Relaxed structures: Na3Sr2CaSb2Bi

One point defect at a time was put into Na3Sr2CaSb2Bi: Na vacancy (site 2 of 2); Sr-on-Ca antisite; Bi vacancy. The perfect cell has 36 atoms. Its lattice was held, and the atoms relaxed.

Na3Sr2CaSb2Bi (Amm2), relaxed in r2SCAN:
{"group": "Amm2", "cell": {"a": 4.837, "b": 14.091, "c": 8.28}, "sites": [["Bi", "2b", 0.5, 0, 0.2511], ["Ca", "2b", 0.5, 0, 0.6591], ["Na", "2a", 0, 0, 0], ["Na", "4d", 0, 0.122, 0.367], ["Sb", "4d", 0, 0.1623, 0.7409], ["Sr", "4e", 0.5, 0.2111, 0.0304]]}

A neutral Na vacancy (site 2 of 2) in Na3Sr2CaSb2Bi (Amm2), 36-atom cell, spin-polarized, relaxed in r2SCAN:
35
Lattice="-4.8372 0 8.2797 -4.8372 0 -8.2797 0 -14.0908 0" pbc="T T T"
Na -4.837 -14.037 -8.253
Sb -4.837 -9.245 -6.369
Sb -4.837 -4.707 -6.271
Na -4.837 -1.646 -5.173
Na -4.837 -7.037 -4.181
Sr -7.113 -10.191 -4.004
Sr -2.562 -10.191 -4.004
Sr -7.259 -4.055 -3.879
Sr -2.416 -4.055 -3.879
Ca -7.207 -14.064 -2.797
Ca -2.467 -14.064 -2.797
Sb -4.837 -11.83 -2.089
Bi -7.242 -7.069 -2.09
Bi -2.432 -7.069 -2.09
Sb -4.837 -2.291 -2.113
Na -4.837 -8.814 -1.097
Na -4.837 -5.32 -1.08
Na -4.837 -14.078 0.027
Sr -7.296 -11.1 0.245
Sr -2.378 -11.1 0.245
Sr -7.264 -2.954 0.276
Sr -2.41 -2.954 0.276
Ca -7.263 -7.052 1.325
Ca -2.412 -7.052 1.325
Sb -4.837 -9.348 1.988
Sb -4.837 -4.755 2.01
Bi -7.288 -14.033 2.13
Bi -2.387 -14.033 2.13
Na -4.837 -12.338 3.041
Na -4.837 -1.71 3.079
Na -4.837 -7.107 4.112
Sb -4.837 -11.823 6.105
Sb -4.837 -2.276 6.161
Na -4.837 -8.809 7.085
Na -4.837 -5.33 7.194

A neutral Na vacancy (site 2 of 2) in Na3Sr2CaSb2Bi (Amm2), 36-atom cell, spin-polarized, relaxed in PBEsol:
35
Lattice="-4.8 0 8.1985 -4.8 0 -8.1985 0 -13.9443 0" pbc="T T T"
Na -4.8 -13.885 -8.173
Sb -4.8 -9.164 -6.315
Sb -4.8 -4.658 -6.204
Na -4.8 -1.638 -5.11
Na -4.8 -6.974 -4.138
Sr -7.056 -10.106 -3.985
Sr -2.544 -10.106 -3.985
Sr -7.204 -4.012 -3.835
Sr -2.396 -4.012 -3.835
Ca -7.158 -13.925 -2.746
Ca -2.442 -13.925 -2.746
Sb -4.8 -11.719 -2.09
Bi -7.186 -7.002 -2.073
Bi -2.414 -7.002 -2.073
Sb -4.8 -2.271 -2.079
Na -4.8 -8.727 -1.104
Na -4.8 -5.27 -1.066
Na -4.8 -13.927 0.043
Sr -7.235 -10.966 0.218
Sr -2.365 -10.966 0.218
Sr -7.21 -2.927 0.28
Sr -2.39 -2.927 0.28
Ca -7.207 -6.978 1.325
Ca -2.393 -6.978 1.325
Sb -4.8 -9.249 1.957
Sb -4.8 -4.699 1.997
Bi -7.257 -13.854 2.122
Bi -2.343 -13.854 2.122
Na -4.8 -12.202 2.999
Na -4.8 -1.677 3.047
Na -4.8 -7.037 4.075
Sb -4.8 -11.701 6.034
Sb -4.8 -2.253 6.105
Na -4.8 -8.721 7.003
Na -4.8 -5.279 7.126

A neutral Sr-on-Ca antisite in Na3Sr2CaSb2Bi (Amm2), 36-atom cell, relaxed in r2SCAN:
{"group": "Amm2", "cell": {"a": 14.091, "b": 9.674, "c": 16.559}, "sites": [["Bi", "2a", 0, 0, 0.3728], ["Bi", "2a", 0, 0, 0.8734], ["Bi", "2b", 0.5, 0, 0.126], ["Bi", "2b", 0.5, 0, 0.6262], ["Ca", "2a", 0, 0, 0.0796], ["Ca", "2b", 0.5, 0, 0.3298], ["Ca", "2b", 0.5, 0, 0.8301], ["Na", "4d", 0, 0.2476, 0.2493], ["Na", "4e", 0.5, 0.2498, 0.0005], ["Na", "8f", 0.1228, 0.2492, 0.9326], ["Na", "8f", 0.3788, 0.2493, 0.184], ["Sb", "8f", 0.1652, 0.2467, 0.1206], ["Sb", "8f", 0.3384, 0.25, 0.8707], ["Sr", "2a", 0, 0, 0.5815], ["Sr", "4c", 0.2123, 0, 0.2652], ["Sr", "4c", 0.2129, 0, 0.7653], ["Sr", "4c", 0.2903, 0, 0.0156], ["Sr", "4c", 0.2906, 0, 0.5153]]}

A neutral Sr-on-Ca antisite in Na3Sr2CaSb2Bi (Amm2), 36-atom cell, relaxed in PBEsol:
{"group": "Amm2", "cell": {"a": 13.944, "b": 9.6, "c": 16.397}, "sites": [["Bi", "2a", 0, 0, 0.3728], ["Bi", "2a", 0, 0, 0.8732], ["Bi", "2b", 0.5, 0, 0.1259], ["Bi", "2b", 0.5, 0, 0.6261], ["Ca", "2a", 0, 0, 0.0804], ["Ca", "2b", 0.5, 0, 0.3308], ["Ca", "2b", 0.5, 0, 0.831], ["Na", "4d", 0, 0.2478, 0.2493], ["Na", "4e", 0.5, 0.2498, 0.0007], ["Na", "8f", 0.1231, 0.2491, 0.9325], ["Na", "8f", 0.3785, 0.2494, 0.184], ["Sb", "8f", 0.1652, 0.2467, 0.1205], ["Sb", "8f", 0.3384, 0.25, 0.8706], ["Sr", "2a", 0, 0, 0.5821], ["Sr", "4c", 0.2129, 0, 0.2649], ["Sr", "4c", 0.2135, 0, 0.765], ["Sr", "4c", 0.2897, 0, 0.0153], ["Sr", "4c", 0.2899, 0, 0.515]]}

A neutral Bi vacancy in Na3Sr2CaSb2Bi (Amm2), 36-atom cell, spin-polarized, relaxed in r2SCAN:
{"group": "Amm2", "cell": {"a": 14.091, "b": 9.674, "c": 16.559}, "sites": [["Bi", "2a", 0, 0, 0.8751], ["Bi", "2b", 0.5, 0, 0.1249], ["Bi", "2b", 0.5, 0, 0.6253], ["Ca", "2a", 0, 0, 0.0849], ["Ca", "2a", 0, 0, 0.597], ["Ca", "2b", 0.5, 0, 0.3289], ["Ca", "2b", 0.5, 0, 0.8289], ["Na", "4d", 0, 0.2289, 0.2508], ["Na", "4e", 0.5, 0.2488, 0.9992], ["Na", "8f", 0.1175, 0.2322, 0.4341], ["Na", "8f", 0.3787, 0.2483, 0.6825], ["Sb", "8f", 0.1633, 0.2477, 0.6202], ["Sb", "8f", 0.3366, 0.2487, 0.3697], ["Sr", "4c", 0.2107, 0, 0.7664], ["Sr", "4c", 0.2172, 0, 0.2585], ["Sr", "4c", 0.2849, 0, 0.0126], ["Sr", "4c", 0.2908, 0, 0.5159]]}

A neutral Bi vacancy in Na3Sr2CaSb2Bi (Amm2), 36-atom cell, spin-polarized, relaxed in PBEsol (doubtful):
{"group": "Amm2", "cell": {"a": 13.944, "b": 9.6, "c": 16.397}, "sites": [["Bi", "2a", 0, 0, 0.8749], ["Bi", "2b", 0.5, 0, 0.1279], ["Bi", "2b", 0.5, 0, 0.6231], ["Ca", "2a", 0, 0, 0.0799], ["Ca", "2a", 0, 0, 0.6004], ["Ca", "2b", 0.5, 0, 0.3326], ["Ca", "2b", 0.5, 0, 0.8302], ["Na", "4d", 0, 0.2252, 0.2533], ["Na", "4e", 0.5, 0.2456, 0.9997], ["Na", "8f", 0.118, 0.2269, 0.4321], ["Na", "8f", 0.3787, 0.2458, 0.6825], ["Sb", "8f", 0.1614, 0.2489, 0.6205], ["Sb", "8f", 0.3371, 0.2497, 0.3702], ["Sr", "4c", 0.2108, 0, 0.7664], ["Sr", "4c", 0.2262, 0, 0.2574], ["Sr", "4c", 0.2836, 0, 0.0115], ["Sr", "4c", 0.2906, 0, 0.5157]]}
